Crystal record: Fe2Pd3CuC (Fd-3m)

The starting structure is that of Pd3Cu3B (Fd-3m), with the Cu on one of its sites replaced by Fe, and B replaced by C.

Method
VASP relaxed the atoms and the lattice in PBE, with PBE PAW potentials (C, Fe_pv, Cu, Pd), a 520 eV cutoff, Gaussian smearing of 0.1 eV and 4×4×4 k-points along the computed cell's own vectors. The spins are collinear and spin–orbit coupling is left out, so no moment has an orbital part. An atom's moment is the part within a sphere round it, so the atoms' moments needn't add up to the cell's. In a test, such moments on V to Ni lay typically 0.2 to 0.4 μB from measured ordered moments. In a test, a search of spin orders like the one below ended with antiparallel spins for three in four known antiferromagnets, and with parallel ones for seven in eight ferromagnets.

Computing times, on virtual CPUs of a shared Intel Xeon server
Method | k-points | Work | Runs | Total CPU time
PBE (VASP) | 4×4×4 | 1 cell of 28 atoms, relaxed | 6 | 3.7 h
A total includes any relaxation, mostly from another method's geometry, and further runs for band edges, spin states, other properties or references, whose cells and meshes can differ.

The PBE formation energy is against the pure elements, each relaxed by the same method, and has no fitted corrections. In a test on known compounds, such values lay typically 0.05 eV per atom from measured enthalpies, and over 0.18 in one case of ten.

Results
Net spin moment of the 28-atom cell: PBE gives 0.00 μB
Formation energy: PBE gives 0.242 eV/atom
Volume: PBE gives 12.79 Å³ per atom

In PBE the state given has antiparallel spins that cancel, and no gap or one of under 0.1 eV. Its spins started with sizes of 3 μB on Fe. The crystal was first relaxed from a start with parallel spins, and two other patterns of signs were then tried at that geometry. The lower lay 12 meV per atom of Fe below the first state, so it was relaxed in its turn and is the one given. The first had parallel spins, with a net moment of 24.25 μB for this cell. An order that wasn't tried may lie lower. The relaxation kept the symmetry of the atoms and their starting spins. Any distortions of under 0.02 Å were then averaged out.

As the formation energy is positive, the crystal is unstable against its elements in this method.

Structure
The crystal is cubic (Fd-3m). Its 28-atom cell in extended XYZ format, in Å:
28
Lattice="0 5.6369 5.6369 5.6369 0 5.6369 5.6369 5.6369 0" pbc="T T T"
C 1.409 1.409 1.409
C 1.409 4.228 4.228
C 4.228 4.228 1.409
C 4.228 1.409 4.228
Fe 9.329 9.329 9.329
Fe 4.764 6.51 6.51
Fe 7.582 7.582 9.329
Fe 6.51 4.764 6.51
Fe 9.329 7.582 7.582
Fe 4.764 4.764 4.764
Fe 7.582 9.329 7.582
Fe 6.51 6.51 4.764
Cu 7.046 7.046 7.046
Cu 7.046 4.228 4.228
Cu 4.228 4.228 7.046
Cu 4.228 7.046 4.228
Pd 0.68 2.818 2.818
Pd 5.637 9.135 5.637
Pd 4.957 2.818 2.818
Pd 5.637 2.139 5.637
Pd 2.818 0.68 2.818
Pd 5.637 5.637 9.135
Pd 2.818 4.957 2.818
Pd 5.637 5.637 2.139
Pd 2.139 5.637 5.637
Pd 2.818 2.818 0.68
Pd 9.135 5.637 5.637
Pd 2.818 2.818 4.957

Spin moments in μB, in the same order of atoms:
PBE: 0.00 0.00 0.00 0.00 2.79 −2.79 2.79 −2.79 2.79 −2.79 2.79 −2.79 0.00 0.00 0.00 0.00 −0.02 0.02 −0.02 0.02 −0.02 0.02 −0.02 0.02 0.02 −0.02 0.02 −0.02